Relaxed structures: Sr3Nb2O8

In Sr3Nb2O8, every Sr atom was replaced by Ca, Ba or Pb. Each began in the structure of Sr3Nb2O8, and the atoms and the lattice relaxed within its symmetry.

Sr3Nb2O8 (R-3m), unstable to distortion according to a learned potential, relaxed in SG4 (VASP):
{"group": "R-3m", "cell": {"a": 5.91, "c": 20.016}, "sites": [["Nb", "6c", 0, 0, 0.4042], ["O", "6c", 0, 0, 0.3131], ["O", "18h", 0.0085, 0.5042, 0.7676], ["Sr", "3a", 0, 0, 0], ["Sr", "6c", 0, 0, 0.1945]]}

Ca3Nb2O8 (R-3m), unstable to distortion according to a learned potential, relaxed in PBEsol (VASP):
{"group": "R-3m", "cell": {"a": 5.866, "c": 18.653}, "sites": [["Ca", "3a", 0, 0, 0], ["Ca", "6c", 0, 0, 0.186], ["Nb", "6c", 0, 0, 0.401], ["O", "6c", 0, 0, 0.3039], ["O", "18h", 0.014, 0.507, 0.7652]]}

Ca3Nb2O8 (R-3m), unstable to distortion according to a learned potential, relaxed in r2SCAN (VASP):
{"group": "R-3m", "cell": {"a": 5.888, "c": 18.795}, "sites": [["Ca", "3a", 0, 0, 0], ["Ca", "6c", 0, 0, 0.1866], ["Nb", "6c", 0, 0, 0.4011], ["O", "6c", 0, 0, 0.3046], ["O", "18h", 0.0127, 0.5063, 0.7652]]}

Ca3Nb2O8 (R-3m), unstable to distortion according to a learned potential, relaxed in SG4 (VASP):
{"group": "R-3m", "cell": {"a": 5.874, "c": 18.663}, "sites": [["Ca", "3a", 0, 0, 0], ["Ca", "6c", 0, 0, 0.186], ["Nb", "6c", 0, 0, 0.4011], ["O", "6c", 0, 0, 0.304], ["O", "18h", 0.0134, 0.5067, 0.7651]]}

Ba3Nb2O8 (R-3m), relaxed in HSE06 (VASP):
{"group": "R-3m", "cell": {"a": 6.093, "c": 21.187}, "sites": [["Ba", "3a", 0, 0, 0], ["Ba", "6c", 0, 0, 0.1986], ["Nb", "6c", 0, 0, 0.4054], ["O", "6c", 0, 0, 0.3194], ["O", "18h", 0.0033, 0.5017, 0.2326]]}

Ba3Nb2O8 (R-3m), relaxed in SG4 (VASP):
{"group": "R-3m", "cell": {"a": 6.019, "c": 21.16}, "sites": [["Ba", "3a", 0, 0, 0], ["Ba", "6c", 0, 0, 0.199], ["Nb", "6c", 0, 0, 0.4057], ["O", "6c", 0, 0, 0.319], ["O", "18h", 0.0015, 0.5007, 0.768]]}

Pb3Nb2O8 (R-3m), unstable to distortion according to a learned potential, relaxed in PBEsol (VASP):
{"group": "R-3m", "cell": {"a": 5.99, "c": 19.977}, "sites": [["Nb", "6c", 0, 0, 0.4033], ["O", "6c", 0, 0, 0.313], ["O", "18h", 0.0073, 0.5036, 0.7664], ["Pb", "3a", 0, 0, 0], ["Pb", "6c", 0, 0, 0.1875]]}

Pb3Nb2O8 (R-3m), unstable to distortion according to a learned potential, relaxed in r2SCAN (VASP):
{"group": "R-3m", "cell": {"a": 6.024, "c": 20.093}, "sites": [["Nb", "6c", 0, 0, 0.4033], ["O", "6c", 0, 0, 0.3136], ["O", "18h", 0.0058, 0.5029, 0.7665], ["Pb", "3a", 0, 0, 0], ["Pb", "6c", 0, 0, 0.1866]]}

Pb3Nb2O8 (R-3m), unstable to distortion according to a learned potential, relaxed in SG4 (VASP):
{"group": "R-3m", "cell": {"a": 5.99, "c": 20.001}, "sites": [["Nb", "6c", 0, 0, 0.4033], ["O", "6c", 0, 0, 0.3132], ["O", "18h", 0.007, 0.5035, 0.7665], ["Pb", "3a", 0, 0, 0], ["Pb", "6c", 0, 0, 0.1876]]}

Ba3Nb2O8 (R-3m), held on the lattice of Sr3Nb2O8, relaxed in HSE06 (VASP):
{"group": "R-3m", "cell": {"a": 5.967, "c": 19.989}, "sites": [["Ba", "3a", 0, 0, 0], ["Ba", "6c", 0, 0, 0.1975], ["Nb", "6c", 0, 0, 0.4073], ["O", "6c", 0, 0, 0.3176], ["O", "18h", 0.0029, 0.5015, 0.7687]]}

Ba3Nb2O8 (R-3m), held on the lattice of Sr3Nb2O8, relaxed in PBEsol (VASP):
{"group": "R-3m", "cell": {"a": 5.897, "c": 20.01}, "sites": [["Ba", "3a", 0, 0, 0], ["Ba", "6c", 0, 0, 0.1985], ["Nb", "6c", 0, 0, 0.4079], ["O", "6c", 0, 0, 0.3177], ["O", "18h", 0.0083, 0.5041, 0.7693]]}

Ba3Nb2O8 (R-3m), held on the lattice of Sr3Nb2O8, relaxed in r2SCAN (VASP):
{"group": "R-3m", "cell": {"a": 5.929, "c": 20.141}, "sites": [["Ba", "3a", 0, 0, 0], ["Ba", "6c", 0, 0, 0.1985], ["Nb", "6c", 0, 0, 0.4077], ["O", "6c", 0, 0, 0.3179], ["O", "18h", 0.0061, 0.503, 0.7692]]}

Ba3Nb2O8 (R-3m), held on the lattice of Sr3Nb2O8, relaxed in SG4 (VASP):
{"group": "R-3m", "cell": {"a": 5.909, "c": 20.015}, "sites": [["Ba", "3a", 0, 0, 0], ["Ba", "6c", 0, 0, 0.1983], ["Nb", "6c", 0, 0, 0.4079], ["O", "6c", 0, 0, 0.3177], ["O", "18h", 0.0076, 0.5038, 0.7692]]}
